Magnetic moments of SrNi2Bi2O8 (R-3)

The starting structure is that of BaNi2V2O8 (R-3), with Ba replaced by Sr, and V replaced by Bi.

VASP relaxed the atoms and the lattice in PBE+U, with PBE PAW potentials (O, Ni_pv, Sr_sv, Bi), a 520 eV cutoff, Gaussian smearing of 0.05 eV, U = 6.2 eV on Ni d and 5×5×5 k-points along the computed cell's own vectors. r2SCAN was run once at that geometry, with no U, from the same starting spins. The spins are collinear and spin–orbit coupling is left out, so no moment has an orbital part. An atom's moment is the part within a sphere round it, so the atoms' moments needn't add up to the cell's. In a test, such moments on V to Ni lay typically 0.2 to 0.4 μB from measured ordered moments. In a test, a search of spin orders like the one below ended with antiparallel spins for three in four known antiferromagnets, and with parallel ones for seven in eight ferromagnets.

Computing times, on virtual CPUs of a shared Intel Xeon server
Method | k-points | Work | Runs | Total CPU time
PBE+U (VASP) | 5×5×5 | 1 cell of 13 atoms, relaxed | 8 | 3.7 h
r2SCAN (VASP) | 5×5×5 | 1 cell of 13 atoms, fixed geometry | 1 | 21 min
A total includes any relaxation, mostly from another method's geometry, and further runs for band edges, spin states, other properties or references, whose cells and meshes can differ.

A machine-learned potential finds that the relaxed structure, once disturbed, distorts and gains about 71 meV per atom or more. The PBE+U formation energy is against the pure elements, each relaxed by the same method but with no U on Ni. It includes the fitted corrections of Wang et al. (2021) that the Materials Project uses: −0.687 eV for each O and −2.541 eV for each Ni. In a test on known compounds, such values lay typically 0.05 eV per atom from measured enthalpies, and over 0.18 in one case of ten. It doesn't show whether the crystal is stable against other compounds.

The crystal is trigonal (R-3). Its 13-atom cell in extended XYZ format, in Å:
13
Lattice="-5.3089 0 0 2.6545 -4.5976 0 2.6545 1.5326 7.6888" pbc="T T T"
O -2.654 -1.533 0.023
O 2.654 -1.533 7.666
O -3.701 0.141 2.64
O -0.682 -1.463 2.64
O 1.728 -3.276 2.64
O 3.701 -3.206 5.049
O 0.682 -1.602 5.049
O -1.728 0.21 5.049
Ni 0 -3.065 3.766
Ni 0 0 3.923
Sr 0 0 0
Bi -2.654 -1.533 2.023
Bi 2.654 -1.533 5.666

Spin moments in μB, in the same order of atoms:
PBE+U: −0.01 0.01 0.00 0.00 0.00 0.00 0.00 0.00 1.76 −1.76 0.00 0.00 0.00
r2SCAN: −0.01 0.01 0.00 0.00 0.00 0.00 0.00 0.00 1.62 −1.62 0.00 0.00 0.00

Net spin moment of the 13-atom cell: PBE+U gives 0.00 μB, r2SCAN gives 0.00 μB
Formation energy: PBE+U gives −1.438 eV/atom
Volume: PBE+U gives 14.44 Å³ per atom

In PBE+U the state given has antiparallel spins that cancel, and a gap at the computed k-points. Its spins started with sizes of 3 μB on Ni. The crystal was first relaxed from a start with parallel spins, and two other patterns of signs were then tried at that geometry. The lower lay 5 meV per atom of Ni below the first state, so it was relaxed in its turn and is the one given. The first had parallel spins, with a net moment of 4.00 μB for this cell. So small a difference leaves the true order open. The relaxation kept the symmetry of the atoms and their starting spins. Any distortions of under 0.02 Å were then averaged out.